Relaxed structures: GaAlN2

In GaAlN2, one Ga atom in 9 (site 3 of 3) was replaced by B or Ge. All runs used one cell of 36 atoms, in which the atoms and the lattice relaxed.

B substituting for Ga (site 3 of 3) in GaAlN2 (Cm), 1 in 9, relaxed in PBE (VASP):
36
Lattice="-1.8922 0 7.1875 -5.766 -4.7074 0.0255 5.766 -4.7074 -0.0255" pbc="T T T"
N 1.883 -4.707 0.018
Ga 3.055 -6.246 0.406
Ga -2.574 -4.707 0.426
Ga 3.055 -3.169 0.406
Ga 0.417 -7.802 0.798
B 0.443 -4.707 0.803
Ga 0.417 -1.613 0.798
N 0.326 -6.058 1.794
N 0.326 -3.357 1.794
N -5.462 -4.707 1.97
N -2.322 -7.836 2.34
N -2.361 -4.707 2.344
N -2.322 -1.579 2.34
Al -1.362 -6.237 2.764
Al 4.382 -4.707 2.78
Al -1.362 -3.177 2.764
Al 1.723 -6.241 3.16
Al -4.032 -4.707 3.209
Al 1.723 -3.173 3.16
N -4.102 -6.282 4.266
N 1.628 -4.707 4.276
N -4.102 -3.133 4.266
N -1.092 -6.281 4.636
N -1.092 -3.134 4.636
N -6.869 -4.707 4.686
Ga -0.072 -7.848 5.154
Ga -0.12 -4.707 5.224
Ga -0.072 -1.566 5.154
Al -2.723 -6.271 5.614
Al 3.016 -4.707 5.552
Al -2.723 -3.144 5.614
N -2.891 -7.86 6.635
N -2.891 -1.555 6.635
N -2.647 -4.707 6.799
N -5.516 -6.26 7.089
N -5.516 -3.155 7.089

Ge substituting for Ga (site 3 of 3) in GaAlN2 (Cm), 1 in 9, relaxed in PBE (VASP):
36
Lattice="-1.9299 0 7.3004 -5.8535 -4.7747 0.0332 5.8535 -4.7747 -0.0332" pbc="T T T"
Ga 3.179 -6.376 0.391
Ga -2.701 -4.775 0.43
Ga 3.179 -3.173 0.391
Ga 0.432 -7.971 0.815
Ge 0.43 -4.775 0.827
Ga 0.432 -1.579 0.815
N 0.295 -6.346 1.977
N -5.553 -4.775 2.023
N 0.295 -3.203 1.977
N -2.381 -7.959 2.376
N -2.381 -4.775 2.378
N -2.381 -1.591 2.376
Al 4.439 -4.775 2.823
Al -1.437 -6.368 2.865
Al -1.437 -3.182 2.865
Al 1.768 -6.367 3.241
Al 1.768 -3.182 3.241
Al -4.097 -4.775 3.267
N -4.172 -6.365 4.333
N 1.679 -4.775 4.301
N -4.172 -3.184 4.333
N -1.125 -6.365 4.733
N -1.125 -3.185 4.733
N -6.98 -4.775 4.766
Ga -0.084 -7.96 5.234
Ga -0.086 -4.775 5.224
Ga -0.084 -1.589 5.234
Al 3.06 -4.775 5.629
Al -2.793 -6.376 5.656
Al -2.793 -3.173 5.656
N -2.901 -7.958 6.724
N -2.885 -4.775 6.747
N -2.901 -1.591 6.724
N -5.623 -6.369 7.208
N 0.203 -4.775 7.193
N -5.623 -3.181 7.208
